Relaxed structures: Y6AuSe5

The amount of P in Y6AuSe5 was varied, by putting it in place of one Se atom (site 3 of 3) in cells of 36 and 12 atoms. In each cell the atoms and the lattice relaxed.

Y6AuSe5 (C2/m), relaxed in r2SCAN:
{"group": "C2/m", "cell": {"a": 7.124, "b": 12.318, "c": 7.107, "beta": 109.38}, "sites": [["Au", "2a", 0, 0, 0], ["Se", "2d", 0, 0.5, 0.5], ["Se", "4g", 0, 0.3344, 0], ["Se", "4h", 0, 0.1717, 0.5], ["Y", "4i", 0.2437, 0, 0.7543], ["Y", "8j", 0.2435, 0.163, 0.2433]]}

Y6AuSe5 (C2/m), relaxed in HISS+SOC:
{"group": "C2/m", "cell": {"a": 7.113, "b": 12.294, "c": 7.092, "beta": 109.35}, "sites": [["Au", "2a", 0, 0, 0], ["Se", "2d", 0, 0.5, 0.5], ["Se", "4g", 0, 0.3345, 0], ["Se", "4h", 0, 0.1728, 0.5], ["Y", "4i", 0.2422, 0, 0.7554], ["Y", "8j", 0.2421, 0.1619, 0.2419]]}

Y6AuSe5 (C2/m), relaxed in HSE06:
{"group": "C2/m", "cell": {"a": 7.107, "b": 12.287, "c": 7.085, "beta": 109.38}, "sites": [["Au", "2a", 0, 0, 0], ["Se", "2d", 0, 0.5, 0.5], ["Se", "4g", 0, 0.3345, 0], ["Se", "4h", 0, 0.1718, 0.5], ["Y", "4i", 0.2444, 0, 0.754], ["Y", "8j", 0.244, 0.1634, 0.2436]]}

P substituting for Se (site 3 of 3) in Y6AuSe5 (C2/m), 6.67% P, relaxed in r2SCAN:
36
Lattice="1.1877 -6.1529 6.6851 1.1877 6.1529 6.6851 -9.4894 0 6.6842" pbc="T T T"
Y -2.321 0.002 1.641
Y 0.108 -4.133 5.011
Y -0.046 -0.005 5.044
Y -3.529 -2.008 5.062
Y -3.53 2.005 5.056
Y 0.035 4.142 5.06
Se -5.939 -2.02 6.66
Au -9.483 -0.022 6.707
Au -2.371 0 6.685
Se -5.927 2.038 6.69
Se 1.185 2.038 6.68
Y -1.214 -2.008 8.308
Y -4.697 -0.005 8.326
Y -1.212 2.005 8.314
P -7.116 -4.043 10.027
Se 0.003 -4.04 10.025
Se -3.549 -2.114 10.025
Se -7.116 0.011 10.027
Se -0.001 -0.001 10.033
Se -3.557 2.113 10.03
Se -7.116 4.035 10.027
Se -0.006 4.039 10.029
Y -5.946 -2.078 11.682
Y -2.421 0.002 11.728
Y -5.902 2.009 11.742
Au -4.749 -0.022 13.347
Se -8.293 -2.02 13.394
Se -1.184 -2.04 13.37
Se -1.184 2.04 13.37
Y -7.142 -4.144 14.996
Y -3.59 -2.011 14.994
Y -3.663 2.02 15.044
Y -7.034 0.07 15.073
Y -7.098 4.075 15.056
Se -2.366 -0.001 16.706
Y -4.823 0.07 18.351

P substituting for Se (site 3 of 3) in Y6AuSe5 (C2/m), 6.67% P, relaxed in PBEsol:
36
Lattice="1.1632 -6.0665 6.5879 1.1632 6.0665 6.5879 -9.3437 0 6.5959" pbc="T T T"
Au 0.005 -0.023 0.027
Y -2.336 0.001 1.649
Y 0.075 -4.038 4.922
Y -0.004 -0.004 4.943
Y -3.499 -2.022 4.964
Y -3.501 2.021 4.959
Y 0.005 4.04 4.959
Se -5.852 -1.989 6.571
Au -2.339 0.001 6.591
Se -5.839 2.009 6.597
Se 1.161 2.009 6.584
Y -1.179 -2.022 8.217
Y -4.674 -0.004 8.238
Y -1.178 2.021 8.222
P -7.011 -4.012 9.889
Se -0.006 -4.012 9.88
Se -3.505 -2.058 9.881
Se -7.011 0.008 9.889
Se -0.004 0 9.887
Se -3.509 2.055 9.889
Se -7.011 4.011 9.889
Se -0.01 4.008 9.888
Y -5.882 -6.001 11.483
Y -5.878 -2.087 11.5
Y -2.342 0.001 11.532
Y -5.841 2.026 11.551
Se -8.17 -1.989 13.206
Se -1.176 -2.011 13.178
Au -4.683 -0.023 13.154
Se -1.176 2.011 13.178
Y -7.018 -4.041 14.814
Y -3.52 -2.027 14.81
Y -3.59 2.029 14.847
Y -6.977 0.065 14.882
Y -6.981 3.979 14.865
Se -2.348 0 16.47

P substituting for Se (site 3 of 3) in Y6AuSe5 (C2/m), 6.67% P, relaxed in HSE06:
36
Lattice="1.1821 -6.1409 6.6619 1.1821 6.1409 6.6619 -9.464 0 6.6644" pbc="T T T"
Y -2.323 0.002 1.641
Y 0.103 -4.119 4.994
Y -3.522 -2.007 5.044
Y -0.042 -0.005 5.023
Y -3.524 2.005 5.038
Y 0.03 4.127 5.042
Se -5.925 -2.014 6.638
Au -9.457 -0.023 6.689
Au -2.367 0.001 6.663
Se -5.913 2.033 6.669
Se 1.179 2.033 6.656
Y -1.211 -2.007 8.281
Y -4.692 -0.005 8.302
Y -1.209 2.005 8.287
P -7.099 -4.035 9.995
Se -0.002 -4.028 9.99
Se -3.541 -2.113 9.993
Se -7.099 0.011 9.995
Se -0.003 -0.001 9.999
Se -3.55 2.113 9.998
Se -7.099 4.026 9.995
Se -0.01 4.028 9.995
Y -5.935 -2.08 11.642
Y -2.41 0.002 11.684
Y -5.892 2.011 11.701
Se -1.185 -2.035 13.325
Au -4.74 -0.023 13.3
Se -1.185 2.035 13.325
Se -8.272 -2.014 13.352
Y -3.581 -2.014 14.946
Y -7.123 -4.13 14.951
Y -7.024 0.07 15.027
Y -3.655 2.022 14.994
Y -7.08 4.061 15.01
Se -2.367 -0.001 16.65
Y -4.809 0.07 18.287

P substituting for Se (site 3 of 3) in Y6AuSe5 (C2/m), 20% P, relaxed in r2SCAN:
12
Lattice="2.3769 0 -6.6445 -7.1008 0 0.0114 -3.5504 6.1398 0.0057" pbc="T T T"
Y -3.64 2.032 -4.967
Y -7.076 4.045 -4.956
Y 0.072 0.066 -4.945
Se -2.362 0.008 -3.317
P -5.912 2.094 -3.311
Se -2.362 4.036 -3.317
Y -4.796 0.066 -1.688
Y -1.084 2.032 -1.666
Y -4.749 4.045 -1.666
Se -3.55 2.03 0.006
Se -7.101 4.148 0.011
Au -3.55 6.095 0.006

P substituting for Se (site 3 of 3) in Y6AuSe5 (C2/m), 20% P, relaxed in PBEsol:
12
Lattice="2.3372 0 -6.5539 -6.9947 0 0.0068 -3.4974 6.0577 0.0034" pbc="T T T"
Y 0.029 0.062 -4.859
Y -3.563 2.038 -4.889
Y -6.955 3.962 -4.874
Se -2.329 0.008 -3.274
P -5.826 2.042 -3.27
Se -2.329 4.007 -3.274
Y -4.687 0.062 -1.688
Y -1.095 2.038 -1.658
Y -4.698 3.962 -1.666
Se -3.497 2.004 0.003
Se -6.995 4.095 0.007
Au -3.497 6.01 0.003

P substituting for Se (site 3 of 3) in Y6AuSe5 (C2/m), 20% P, relaxed in HISS+SOC:
12
Lattice="2.3753 0 -6.6321 -7.0904 0 0.0134 -3.5452 6.1288 0.0067" pbc="T T T"
Y -3.644 2.014 -4.966
Y -7.073 4.053 -4.955
Y 0.089 0.067 -4.945
Se -2.358 0.008 -3.309
P -5.903 2.103 -3.303
Se -2.358 4.015 -3.309
Y -4.804 0.067 -1.674
Y -1.071 2.014 -1.652
Y -4.732 4.053 -1.65
Se -3.545 2.026 0.007
Se -7.09 4.141 0.013
Au -3.545 6.083 0.007

P substituting for Se (site 3 of 3) in Y6AuSe5 (C2/m), 20% P, relaxed in HSE06:
12
Lattice="2.3732 0 -6.621 -7.0796 0 0.015 -3.5398 6.1269 0.0075" pbc="T T T"
Y 0.063 0.066 -4.92
Y -3.622 2.038 -4.944
Y -7.048 4.027 -4.93
Se -2.353 0.008 -3.303
P -5.893 2.087 -3.296
Se -2.353 4.029 -3.303
Y -4.769 0.066 -1.686
Y -1.084 2.038 -1.662
Y -4.738 4.027 -1.661
Se -3.54 2.024 0.008
Se -7.08 4.143 0.015
Au -3.54 6.08 0.008
